Relaxed structures from a DFT study of vanadium (V, which isn't a vacancy) on Ga's site in GaN (P63mc)

They can include metastable forms and reference structures, such as a clean host or a free molecule. Learned potentials proposed many of the starting structures, and made any amorphous part.

A periodic cell (Ga35N36V, charge +2), relaxed in DD-RSH-CAM:
72
Lattice="9.5516 0 0 4.7758 8.2719 0 0 0 10.3689" pbc="T T T"
Ga 3.216 1.87 0.017
Ga 6.347 1.868 0.017
Ga 4.785 4.599 0.002
Ga 7.929 4.61 0.018
Ga 11.189 4.605 0.017
Ga 6.367 7.316 0.017
Ga 12.751 7.316 0.017
Ga 9.558 7.356 0.015
N 9.553 1.836 1.782
N 6.369 7.349 1.95
N 3.188 1.84 1.951
N 6.37 1.841 1.951
N 4.779 4.594 1.951
N 7.96 4.593 1.95
N 11.149 4.592 1.951
N 12.741 7.348 1.951
N 9.555 7.351 1.96
Ga 1.637 0.894 2.587
Ga 4.779 0.914 2.604
Ga 7.92 0.893 2.59
Ga 3.194 3.679 2.608
Ga 6.364 3.68 2.608
Ga 9.555 3.722 2.589
Ga 4.78 6.424 2.608
Ga 7.968 6.435 2.605
Ga 11.143 6.435 2.604
N 1.595 0.924 4.524
N 7.972 0.924 4.525
N 9.559 3.674 4.525
N 4.784 0.922 4.551
N 3.192 3.68 4.553
N 6.378 3.68 4.553
N 4.786 6.438 4.553
N 7.968 6.437 4.552
N 11.153 6.436 4.551
Ga 3.194 1.844 5.18
Ga 6.372 1.845 5.181
Ga 9.559 1.84 5.155
Ga 4.784 4.598 5.187
Ga 7.964 4.6 5.183
Ga 11.155 4.599 5.181
Ga 6.375 7.352 5.182
Ga 9.56 7.356 5.189
Ga 12.745 7.351 5.18
N 3.181 1.834 7.147
N 6.375 1.834 7.148
N 9.553 1.835 7.12
N 4.779 4.594 7.14
N 11.141 4.59 7.148
N 9.555 7.351 7.143
N 12.738 7.356 7.148
N 7.97 4.59 7.152
N 6.371 7.359 7.151
Ga 1.591 0.923 7.724
Ga 7.965 0.919 7.724
Ga 9.557 3.667 7.725
Ga 4.778 0.913 7.767
Ga 3.191 3.677 7.767
Ga 6.367 3.678 7.767
Ga 4.78 6.428 7.767
Ga 7.968 6.435 7.769
Ga 11.142 6.434 7.767
N 4.781 0.921 9.733
N 3.192 3.68 9.726
N 6.379 3.679 9.727
N 4.785 6.44 9.727
N 7.969 6.436 9.732
N 11.149 6.434 9.732
N 1.488 0.996 9.775
N 8.069 0.982 9.776
N 9.567 3.545 9.775
V 9.553 1.837 10.357

A periodic cell (Ga35N36V, charge +1, net moment 1 μB), relaxed in DD-RSH-CAM:
72
Lattice="9.5516 0 0 4.7758 8.2719 0 0 0 10.3689" pbc="T T T"
Ga 3.204 1.859 0.01
Ga 6.354 1.855 0.012
Ga 4.79 4.602 0
Ga 7.957 4.605 0.005
Ga 11.172 4.601 0.01
Ga 6.377 7.342 0.004
Ga 12.743 7.329 0.012
Ga 9.561 7.356 0.008
N 9.544 1.831 1.864
N 7.961 4.593 1.948
N 6.37 7.35 1.947
N 3.183 1.838 1.955
N 6.365 1.838 1.956
N 4.779 4.594 1.952
N 11.146 4.589 1.955
N 12.737 7.345 1.955
N 9.554 7.351 1.958
Ga 1.602 0.908 2.585
Ga 4.774 0.916 2.6
Ga 7.94 0.904 2.592
Ga 3.19 3.677 2.6
Ga 6.367 3.678 2.6
Ga 9.55 3.686 2.585
Ga 4.779 6.428 2.599
Ga 7.964 6.433 2.596
Ga 11.142 6.429 2.6
N 1.595 0.924 4.534
N 7.968 0.922 4.537
N 3.193 3.68 4.549
N 9.559 3.674 4.535
N 4.785 6.437 4.549
N 7.968 6.437 4.546
N 4.784 0.922 4.551
N 6.377 3.679 4.55
N 11.151 6.436 4.55
Ga 3.192 1.843 5.178
Ga 6.374 1.843 5.183
Ga 9.557 1.839 5.172
Ga 4.784 4.599 5.185
Ga 7.967 4.599 5.18
Ga 11.153 4.597 5.179
Ga 6.376 7.355 5.179
Ga 9.559 7.356 5.187
Ga 12.744 7.353 5.182
N 3.186 1.837 7.139
N 6.373 1.836 7.146
N 9.551 1.834 7.137
N 4.78 4.595 7.14
N 7.966 4.593 7.142
N 11.147 4.593 7.139
N 6.372 7.354 7.141
N 9.556 7.352 7.142
N 12.739 7.353 7.145
Ga 1.599 0.919 7.746
Ga 9.558 3.678 7.747
Ga 4.777 0.917 7.772
Ga 7.959 0.915 7.753
Ga 3.191 3.677 7.773
Ga 6.371 3.678 7.772
Ga 4.781 6.431 7.771
Ga 7.966 6.434 7.77
Ga 11.144 6.431 7.772
N 4.781 0.923 9.733
N 1.556 0.975 9.738
N 9.582 3.614 9.737
N 3.199 3.684 9.731
N 6.384 3.68 9.73
N 4.788 6.444 9.73
N 7.971 6.438 9.729
N 11.15 6.433 9.733
N 8.005 0.944 9.772
V 9.547 1.832 10.34

A periodic cell (Ga35N36V, net moment 2 μB), relaxed in DD-RSH-CAM:
72
Lattice="9.5516 0 0 4.7758 8.2719 0 0 0 10.3689" pbc="T T T"
Ga 3.197 1.839 0
Ga 6.365 1.838 0
Ga 12.735 7.347 0
N 9.555 7.351 1.95
N 3.185 1.837 1.956
N 6.371 1.836 1.955
N 9.553 1.836 1.968
N 4.779 4.594 1.95
N 7.963 4.594 1.952
N 11.146 4.593 1.954
N 6.371 7.351 1.953
N 12.738 7.352 1.956
Ga 1.593 0.918 2.598
Ga 4.778 0.917 2.589
Ga 7.964 0.919 2.6
Ga 3.188 3.676 2.59
Ga 6.371 3.676 2.59
Ga 9.554 3.673 2.597
Ga 4.78 6.432 2.591
Ga 7.964 6.433 2.589
Ga 11.146 6.432 2.59
N 4.784 0.921 4.543
N 3.194 3.68 4.544
N 6.376 3.68 4.543
N 4.785 6.436 4.544
N 7.969 6.437 4.542
N 11.151 6.437 4.543
N 1.601 0.922 4.555
N 7.967 0.921 4.557
N 9.56 3.68 4.554
Ga 3.195 1.843 5.181
Ga 6.372 1.843 5.181
Ga 9.56 1.841 5.191
Ga 4.784 4.598 5.183
Ga 7.966 4.6 5.18
Ga 11.154 4.599 5.181
Ga 6.376 7.353 5.181
Ga 9.559 7.355 5.182
Ga 12.743 7.352 5.181
N 3.19 1.839 7.134
N 6.367 1.839 7.134
N 4.779 4.595 7.138
N 7.959 4.595 7.133
N 11.151 4.595 7.134
N 6.371 7.347 7.134
N 12.738 7.346 7.134
N 9.555 7.351 7.136
N 9.553 1.836 7.157
Ga 1.608 0.911 7.769
Ga 4.779 0.918 7.774
Ga 7.948 0.909 7.769
Ga 3.188 3.676 7.775
Ga 6.371 3.676 7.775
Ga 9.555 3.69 7.77
Ga 4.78 6.433 7.776
Ga 7.964 6.432 7.775
Ga 11.146 6.432 7.775
N 1.623 0.912 9.721
N 4.782 0.922 9.729
N 7.942 0.906 9.723
N 3.192 3.679 9.732
N 6.378 3.679 9.732
N 9.562 3.704 9.721
N 4.785 6.44 9.732
N 7.968 6.436 9.727
N 11.15 6.435 9.729
V 9.552 1.836 10.34
Ga 4.784 4.599 10.364
Ga 7.968 4.607 10.366
Ga 11.152 4.604 10.368
Ga 6.385 7.351 10.366
Ga 9.558 7.355 10.363
